Relaxed structures: InAl2BP4

In InAl2BP4, every P atom was replaced by As or Sb. Each began in the structure of InAl2BP4, and the atoms and the lattice relaxed within its symmetry.

InAl2BP4 (P3m1), relaxed in r2SCAN (our DFT code):
{"group": "P3m1", "cell": {"a": 3.779, "c": 12.669}, "sites": [["Al", "1a", 0, 0, 0.7578], ["Al", "1c", "2/3", "1/3", 0.0113], ["B", "1a", 0, 0, 0.2491], ["In", "1c", "2/3", "1/3", 0.4925], ["P", "1a", 0, 0, 0.4043], ["P", "1a", 0, 0, 0.9443], ["P", "1c", "2/3", "1/3", 0.1992], ["P", "1c", "2/3", "1/3", 0.6915]]}

InAl2BP4 (P3m1), relaxed in PBEsol (our DFT code):
{"group": "P3m1", "cell": {"a": 3.758, "c": 12.647}, "sites": [["Al", "1a", 0, 0, 0.7579], ["Al", "1c", "2/3", "1/3", 0.0123], ["B", "1a", 0, 0, 0.2485], ["In", "1c", "2/3", "1/3", 0.4926], ["P", "1a", 0, 0, 0.4035], ["P", "1a", 0, 0, 0.9443], ["P", "1c", "2/3", "1/3", 0.2004], ["P", "1c", "2/3", "1/3", 0.6906]]}

InAl2BP4 (P3m1), relaxed in TM (VASP):
{"group": "P3m1", "cell": {"a": 3.746, "c": 12.647}, "sites": [["Al", "1a", 0, 0, 0.7586], ["Al", "1c", "2/3", "1/3", 0.0123], ["B", "1a", 0, 0, 0.2478], ["In", "1c", "2/3", "1/3", 0.4933], ["P", "1a", 0, 0, 0.4026], ["P", "1a", 0, 0, 0.9442], ["P", "1c", "2/3", "1/3", 0.1997], ["P", "1c", "2/3", "1/3", 0.6915]]}

InAl2BAs4 (P3m1), relaxed in r2SCAN (our DFT code):
{"group": "P3m1", "cell": {"a": 3.931, "c": 13.138}, "sites": [["Al", "1a", 0, 0, 0.7573], ["Al", "1c", "2/3", "1/3", 0.0102], ["As", "1a", 0, 0, 0.4063], ["As", "1a", 0, 0, 0.9439], ["As", "1c", "2/3", "1/3", 0.1988], ["As", "1c", "2/3", "1/3", 0.6919], ["B", "1a", 0, 0, 0.2483], ["In", "1c", "2/3", "1/3", 0.4932]]}

InAl2BAs4 (P3m1), relaxed in PBEsol (our DFT code):
{"group": "P3m1", "cell": {"a": 3.913, "c": 13.123}, "sites": [["Al", "1a", 0, 0, 0.7574], ["Al", "1c", "2/3", "1/3", 0.0111], ["As", "1a", 0, 0, 0.4056], ["As", "1a", 0, 0, 0.9439], ["As", "1c", "2/3", "1/3", 0.1999], ["As", "1c", "2/3", "1/3", 0.6911], ["B", "1a", 0, 0, 0.2478], ["In", "1c", "2/3", "1/3", 0.4932]]}

InAl2BAs4 (P3m1), relaxed in TM (VASP):
{"group": "P3m1", "cell": {"a": 3.899, "c": 13.121}, "sites": [["Al", "1a", 0, 0, 0.7581], ["Al", "1c", "2/3", "1/3", 0.0114], ["As", "1a", 0, 0, 0.4047], ["As", "1a", 0, 0, 0.944], ["As", "1c", "2/3", "1/3", 0.1994], ["As", "1c", "2/3", "1/3", 0.6917], ["B", "1a", 0, 0, 0.2469], ["In", "1c", "2/3", "1/3", 0.4937]]}

InAl2BSb4 (P3m1), relaxed in r2SCAN (our DFT code):
{"group": "P3m1", "cell": {"a": 4.261, "c": 14.257}, "sites": [["Al", "1a", 0, 0, 0.7561], ["Al", "1c", "2/3", "1/3", 0.0105], ["B", "1a", 0, 0, 0.248], ["In", "1c", "2/3", "1/3", 0.4934], ["Sb", "1a", 0, 0, 0.4092], ["Sb", "1a", 0, 0, 0.9435], ["Sb", "1c", "2/3", "1/3", 0.1994], ["Sb", "1c", "2/3", "1/3", 0.6899]]}

InAl2BSb4 (P3m1), relaxed in PBEsol (our DFT code):
{"group": "P3m1", "cell": {"a": 4.231, "c": 14.206}, "sites": [["Al", "1a", 0, 0, 0.7566], ["Al", "1c", "2/3", "1/3", 0.0117], ["B", "1a", 0, 0, 0.2467], ["In", "1c", "2/3", "1/3", 0.4934], ["Sb", "1a", 0, 0, 0.4077], ["Sb", "1a", 0, 0, 0.9438], ["Sb", "1c", "2/3", "1/3", 0.2007], ["Sb", "1c", "2/3", "1/3", 0.6894]]}

InAl2BSb4 (P3m1), relaxed in TM (VASP):
{"group": "P3m1", "cell": {"a": 4.214, "c": 14.214}, "sites": [["Al", "1a", 0, 0, 0.7573], ["Al", "1c", "2/3", "1/3", 0.0124], ["B", "1a", 0, 0, 0.2458], ["In", "1c", "2/3", "1/3", 0.494], ["Sb", "1a", 0, 0, 0.4068], ["Sb", "1a", 0, 0, 0.9438], ["Sb", "1c", "2/3", "1/3", 0.2006], ["Sb", "1c", "2/3", "1/3", 0.6894]]}

InAl2BAs4 (P3m1), held on the lattice of InAl2BP4, relaxed in r2SCAN (our DFT code):
{"group": "P3m1", "cell": {"a": 3.779, "c": 12.669}, "sites": [["Al", "1a", 0, 0, 0.7584], ["Al", "1c", "2/3", "1/3", 0.0112], ["As", "1a", 0, 0, 0.4046], ["As", "1a", 0, 0, 0.9439], ["As", "1c", "2/3", "1/3", 0.1988], ["As", "1c", "2/3", "1/3", 0.6923], ["B", "1a", 0, 0, 0.2453], ["In", "1c", "2/3", "1/3", 0.4955]]}

InAl2BAs4 (P3m1), held on the lattice of InAl2BP4, relaxed in PBEsol (our DFT code):
{"group": "P3m1", "cell": {"a": 3.758, "c": 12.647}, "sites": [["Al", "1a", 0, 0, 0.7588], ["Al", "1c", "2/3", "1/3", 0.0124], ["As", "1a", 0, 0, 0.4035], ["As", "1a", 0, 0, 0.944], ["As", "1c", "2/3", "1/3", 0.2001], ["As", "1c", "2/3", "1/3", 0.6915], ["B", "1a", 0, 0, 0.2443], ["In", "1c", "2/3", "1/3", 0.4955]]}

InAl2BAs4 (P3m1), held on the lattice of InAl2BP4, relaxed in TM (VASP):
{"group": "P3m1", "cell": {"a": 3.745, "c": 12.647}, "sites": [["Al", "1a", 0, 0, 0.7594], ["Al", "1c", "2/3", "1/3", 0.0127], ["As", "1a", 0, 0, 0.4026], ["As", "1a", 0, 0, 0.9441], ["As", "1c", "2/3", "1/3", 0.1997], ["As", "1c", "2/3", "1/3", 0.692], ["B", "1a", 0, 0, 0.2433], ["In", "1c", "2/3", "1/3", 0.4962]]}
